SrCu2S2 (I4/mmm)

SrCu2S2 was built from BaCu2S2 (I4/mmm) by replacing Ba by Sr.

How was it computed?
Our DFT code relaxed the cell in r2SCAN, with our DFT code's soft PAW datasets, plane waves to 500 eV, Gaussian smearing of 0.02 eV. That geometry also served for G0W0@PBE (VASP). A copy was also relaxed with PBEsol (our DFT code).

Computing times, on virtual CPUs of a shared Intel Xeon (Granite Rapids) server
Method | k-points | One run
r2SCAN (our DFT code) | 6×6×6 | 14 s on 1 CPU
r2SCAN (VASP) | 6×6×6 | not given
PBEsol (our DFT code) | 6×6×6 | 6.2 s on 1 CPU
rSCAN (GPAW) | 6×6×6 | not given
PBE0 (VASP) | 4×4×4 | not given
G0W0@PBE (VASP) | 3×3×3 | not given
One run is the wall time to compute the 5-atom cell from scratch, at fixed geometry with those k-points, plus any analysis of its bands, orbitals and charges, which differs between methods.

The G0W0@PBE gap is rough, as its k-mesh is coarse. The formation energy's elemental references include the S8 molecule.

Where are the atoms?
The crystal is tetragonal (I4/mmm). Its primitive cell in extended XYZ format, in Å:
5
Lattice="0 -3.772 0 -3.772 0 0 1.886 -1.886 -6.2566" pbc="T T T"
S 0 -3.772 -4.594
S -1.886 -1.886 -1.662
Cu -1.886 -3.772 -3.128
Cu 0 -1.886 -3.128
Sr 0 0 0

What does the calculation predict?
Band gap (eV): r2SCAN gives 1.36, G0W0@PBE gives 1.60, PBEsol gives 0.89
Formation energy (eV/atom): r2SCAN gives −1.077, PBEsol gives −0.965
Volume per atom (Å³): r2SCAN gives 17.80, PBEsol gives 17.14
Bulk modulus (GPa): r2SCAN gives 77, PBEsol gives 81
Harmonic-mean electron mass (m_e): r2SCAN gives 0.337, PBEsol gives 0.263
Harmonic-mean hole mass (m_e): r2SCAN gives 1.52, PBEsol gives 1.25

In r2SCAN the gap is indirect; the valence edge is mainly Cu d and S p; the conduction edge is mainly Sr d. In VASP, r2SCAN gives a bulk modulus of 63 GPa. The hybrid PBE0 in the program VASP disagrees on the band gap, giving 2.84 eV.

What is known of its stability?
At 0 K, PBEsol finds no imaginary vibration at the zone centre.